Crystal record: SnGeSTe (P4mm)

SnGeSTe was modelled from SnGeSeTe (Pm; itself made from GeTe by substitution) by replacing Se by S.

Method
The geometry is from PBEsol (GPAW, 550 eV cutoff) under symmetry constraints. Single-point runs followed with r2SCAN (VASP) and the hybrid PBE0@PBE (GPAW). Values from the machine-learned potential PET-OMat-S follow a separate relaxation.

Computing times, on virtual CPUs of a shared server
Method | k-points | One run
PBEsol (GPAW) | 8×8×5 | 2 min on 2 CPUs
r2SCAN (VASP) | 8×8×5 | not given
PBE0@PBE (GPAW) | 4×4×3 | 59 s on 2 CPUs
G0W0@PBE (VASP) | 4×4×2 | not given
PET-OMat-S | n/a | under 1 s on 1 CPU
One run is the wall time to compute the 4-atom cell from scratch, at fixed geometry with those k-points, plus any analysis of its bands, orbitals and charges, which differs between methods.

A machine-learned potential finds that this structure, once disturbed, distorts and gains at least 6 meV per atom. The PBE0@PBE k-mesh misses a band edge, which was reached by a step of 0.28 eV along the PBEsol bands. Spin-orbit coupling is left out of the properties listed below, though the crystal holds Te. The formation energy's elemental references include the S8 molecule.

Properties
Method | Band gap (eV) | Formation energy (eV/atom) | Volume per atom (Å³)
PBEsol | 0.08 | −0.253 | 26.05
PET-OMat-S | n/a | −0.246 | 28.07
r2SCAN | 0.21 | n/a | n/a
PBE0@PBE | 0.71 | n/a | n/a

Stability
At 0 K, PET-OMat-S finds it unstable, with imaginary vibration at the zone centre (down to 54i cm⁻¹).

Structure
data_SnGeSTe
_symmetry_space_group_name_H-M 'P4mm'
_symmetry_Int_Tables_number 99
_cell_length_a 4.112
_cell_length_b 4.112
_cell_length_c 6.162
_cell_angle_alpha 90
_cell_angle_beta 90
_cell_angle_gamma 90
loop_
_atom_site_label
_atom_site_fract_x
_atom_site_fract_y
_atom_site_fract_z
Ge1 0.5 0.5 0.052
S1 0.5 0.5 0.4444
Sn1 0 0 0.4814
Te1 0 0 0.9801

Sn has 4 S at 2.92 and 2 Te at 3.07 to 3.09 Å; Ge has 1 S at 2.42 and 4 Te at 2.94 Å.